Relaxed structures: Si2CGe

In Si2CGe, one Si atom in 14 (next to 1 Ge and 3 Si) was replaced by Mg, Al or P. All runs used one cell of 28 atoms, in which the atoms and the lattice relaxed.

Si2CGe (R3m), relaxed in r2SCAN (VASP):
{"group": "R3m", "cell": {"a": 3.533, "c": 17.61}, "sites": [["C", "3a", 0, 0, 0.3709], ["Ge", "3a", 0, 0, 0.74], ["Si", "3a", 0, 0, 0.2631], ["Si", "3a", 0, 0, 0.876]]}

Si2CGe (R3m), relaxed in LDA (CP2K):
{"group": "R3m", "cell": {"a": 3.471, "c": 17.469}, "sites": [["C", "3a", 0, 0, 0.3713], ["Ge", "3a", 0, 0, 0.7398], ["Si", "3a", 0, 0, 0.2637], ["Si", "3a", 0, 0, 0.8752]]}

Mg substituting for Si (next to 1 Ge and 3 Si) in Si2CGe (R3m), 1 in 14, relaxed in r2SCAN (VASP):
28
Lattice="1.5886 -4.9165 6.1211 -3.4505 -3.9334 -6.0498 5.1719 -0.8522 -6.1271" pbc="T T T"
Si 1.672 -5.009 -9.725
Ge 1.591 -4.886 -7.316
C 1.644 -2.88 -6.811
C 3.353 -5.779 -6.743
C -0.097 -5.891 -6.621
Si 2.278 -8.522 -5.16
Si 1.437 -2.574 -4.953
Si 3.33 -5.691 -4.815
Si 5.123 -3.023 -4.821
Si -0.093 -5.839 -4.749
Si 1.659 -6.833 -3.767
Si -0.176 -3.774 -3.795
Si 3.169 -3.602 -3.815
Ge 1.533 -6.903 -1.373
Ge 3.296 -3.871 -1.357
Ge -1.803 -6.903 -1.34
Ge 4.996 -6.823 -1.338
Ge -0.114 -3.923 -1.326
Ge 1.628 -1.01 -1.271
C 5.017 -4.849 -0.826
C 1.59 -4.931 -0.724
C -0.147 -7.855 -0.592
C -0.087 -2.005 -0.582
Si 1.792 -5.251 1.141
Si -0.455 -7.761 1.284
Si 1.762 -3.192 2.264
Si -0.076 -5.831 2.368
Mg 4.012 -5.468 2.54

Mg substituting for Si (next to 1 Ge and 3 Si) in Si2CGe (R3m), 1 in 14, relaxed in PBEsol (VASP):
28
Lattice="1.4955 -4.9187 6.2083 -3.3044 -3.8415 -6.0462 5.1446 -0.8069 -6.2493" pbc="T T T"
Si 1.88 -4.912 -9.764
Ge 1.63 -4.798 -7.349
C 1.69 -2.813 -6.885
C 3.372 -5.697 -6.793
C -0.024 -5.784 -6.631
Si 2.28 -8.491 -5.136
Si 1.414 -2.511 -5.035
Si 3.387 -5.546 -4.866
Si 5.087 -2.986 -4.932
Si -0.026 -5.725 -4.755
Si 1.747 -6.721 -3.783
Si -0.206 -3.677 -3.774
Si 3.131 -3.47 -3.817
Ge 1.519 -6.845 -1.391
Ge 4.902 -6.781 -1.358
Ge 3.25 -3.833 -1.366
Ge -1.776 -6.829 -1.334
Ge -0.119 -3.895 -1.299
Ge 1.573 -1.01 -1.274
C 4.971 -4.806 -0.862
C 1.583 -4.89 -0.753
C -0.135 -7.76 -0.582
C -0.093 -1.991 -0.566
Si 1.814 -5.242 1.105
Si -0.475 -7.582 1.272
Si 1.731 -3.229 2.286
Si -0.001 -5.722 2.475
Mg 3.946 -5.476 2.645

Mg substituting for Si (next to 1 Ge and 3 Si) in Si2CGe (R3m), 1 in 14, relaxed in LDA (CP2K):
28
Lattice="1.5174 -4.8592 6.1263 -3.3168 -3.8281 -6.0017 5.0801 -0.8169 -6.1484" pbc="T T T"
Si 1.759 -4.904 -9.662
Ge 1.603 -4.77 -7.274
C 1.65 -2.802 -6.811
C 3.323 -5.662 -6.719
C -0.044 -5.751 -6.576
Si 2.224 -8.414 -5.088
Si 1.396 -2.506 -4.975
Si 5.025 -2.97 -4.855
Si 3.325 -5.534 -4.809
Si -0.047 -5.699 -4.718
Si 3.093 -3.482 -3.78
Si 1.693 -6.678 -3.741
Si -0.192 -3.671 -3.748
Ge 1.508 -6.781 -1.374
Ge -1.757 -6.77 -1.343
Ge 4.881 -6.711 -1.335
Ge -0.106 -3.86 -1.301
Ge 3.234 -3.799 -1.348
Ge 1.581 -0.989 -1.235
C 4.938 -4.759 -0.838
C 1.574 -4.845 -0.742
C -0.14 -7.692 -0.578
C -0.086 -1.973 -0.574
Si 1.777 -5.188 1.101
Si -0.469 -7.559 1.268
Si 1.72 -3.179 2.255
Si -0.026 -5.699 2.421
Mg 3.892 -5.423 2.606

Al substituting for Si (next to 1 Ge and 3 Si) in Si2CGe (R3m), 1 in 14, relaxed in r2SCAN (VASP):
{"group": "R3", "cell": {"a": 9.29, "c": 17.86}, "sites": [["Al", "3a", 0, 0, 0.5579], ["C", "3a", 0, 0, 0.0578], ["C", "9b", 0.0482, 0.8082, 0.7269], ["C", "9b", 0.1415, 0.4267, 0.0556], ["Ge", "3a", 0, 0, 0.6922], ["Ge", "9b", 0.0485, 0.8092, 0.355], ["Ge", "9b", 0.1435, 0.4276, 0.6881], ["Si", "3a", 0, 0, 0.1649], ["Si", "9b", 0.0481, 0.8085, 0.8327], ["Si", "9b", 0.051, 0.8111, 0.2199], ["Si", "9b", 0.1415, 0.4262, 0.5528], ["Si", "9b", 0.1427, 0.4284, 0.1614]]}

Al substituting for Si (next to 1 Ge and 3 Si) in Si2CGe (R3m), 1 in 14, relaxed in PBEsol (VASP):
{"group": "R3", "cell": {"a": 9.206, "c": 17.954}, "sites": [["Al", "3a", 0, 0, 0.9888], ["C", "3a", 0, 0, 0.486], ["C", "9b", 0.0484, 0.8082, 0.1554], ["C", "9b", 0.1419, 0.4272, 0.4832], ["Ge", "3a", 0, 0, 0.1225], ["Ge", "9b", 0.0486, 0.8089, 0.7836], ["Ge", "9b", 0.1435, 0.4275, 0.117], ["Si", "3a", 0, 0, 0.5925], ["Si", "9b", 0.0497, 0.8089, 0.2608], ["Si", "9b", 0.0532, 0.8118, 0.6493], ["Si", "9b", 0.1417, 0.4247, 0.9824], ["Si", "9b", 0.144, 0.4306, 0.5883]]}

Al substituting for Si (next to 1 Ge and 3 Si) in Si2CGe (R3m), 1 in 14, relaxed in LDA (CP2K):
{"group": "R3", "cell": {"a": 9.115, "c": 17.741}, "sites": [["Al", "3a", 0, 0, 0.56], ["C", "3a", 0, 0, 0.0575], ["C", "9b", 0.0484, 0.8083, 0.7267], ["C", "9b", 0.1419, 0.4273, 0.0549], ["Ge", "3a", 0, 0, 0.6932], ["Ge", "9b", 0.0485, 0.8089, 0.3549], ["Ge", "9b", 0.1434, 0.4276, 0.6883], ["Si", "3a", 0, 0, 0.1642], ["Si", "9b", 0.0495, 0.809, 0.8323], ["Si", "9b", 0.0527, 0.8115, 0.2206], ["Si", "9b", 0.1418, 0.425, 0.5538], ["Si", "9b", 0.1439, 0.4305, 0.1602]]}

P substituting for Si (next to 1 Ge and 3 Si) in Si2CGe (R3m), 1 in 14, relaxed in r2SCAN (VASP):
{"group": "R3", "cell": {"a": 9.341, "c": 17.527}, "sites": [["C", "3a", 0, 0, 0.9426], ["C", "9b", 0.047, 0.2356, 0.6084], ["C", "9b", 0.1432, 0.7144, 0.9439], ["Ge", "3a", 0, 0, 0.3096], ["Ge", "9b", 0.0465, 0.2372, 0.9774], ["Ge", "9b", 0.1431, 0.7139, 0.3112], ["P", "3a", 0, 0, 0.4493], ["Si", "3a", 0, 0, 0.8348], ["Si", "9b", 0.0466, 0.237, 0.5007], ["Si", "9b", 0.0508, 0.2386, 0.1137], ["Si", "9b", 0.1423, 0.7145, 0.4473], ["Si", "9b", 0.1451, 0.7175, 0.8354]]}

P substituting for Si (next to 1 Ge and 3 Si) in Si2CGe (R3m), 1 in 14, relaxed in PBEsol (VASP):
{"group": "R3", "cell": {"a": 9.286, "c": 17.567}, "sites": [["C", "3a", 0, 0, 0.9429], ["C", "9b", 0.047, 0.2357, 0.6087], ["C", "9b", 0.1433, 0.7145, 0.9444], ["Ge", "3a", 0, 0, 0.3096], ["Ge", "9b", 0.0463, 0.2372, 0.9771], ["Ge", "9b", 0.1431, 0.7138, 0.3108], ["P", "3a", 0, 0, 0.4487], ["Si", "3a", 0, 0, 0.8354], ["Si", "9b", 0.0464, 0.237, 0.501], ["Si", "9b", 0.0514, 0.2383, 0.113], ["Si", "9b", 0.1424, 0.7144, 0.4467], ["Si", "9b", 0.1455, 0.7182, 0.8361]]}

P substituting for Si (next to 1 Ge and 3 Si) in Si2CGe (R3m), 1 in 14, relaxed in LDA (CP2K):
{"group": "R3", "cell": {"a": 9.162, "c": 17.418}, "sites": [["C", "3a", 0, 0, 0.9428], ["C", "9b", 0.0471, 0.236, 0.6086], ["C", "9b", 0.1434, 0.7145, 0.944], ["Ge", "3a", 0, 0, 0.3097], ["Ge", "9b", 0.0465, 0.2372, 0.9776], ["Ge", "9b", 0.1431, 0.7139, 0.3112], ["P", "3a", 0, 0, 0.4487], ["Si", "3a", 0, 0, 0.8353], ["Si", "9b", 0.0465, 0.2374, 0.501], ["Si", "9b", 0.0511, 0.2383, 0.1129], ["Si", "9b", 0.1424, 0.7144, 0.4465], ["Si", "9b", 0.1453, 0.718, 0.836]]}
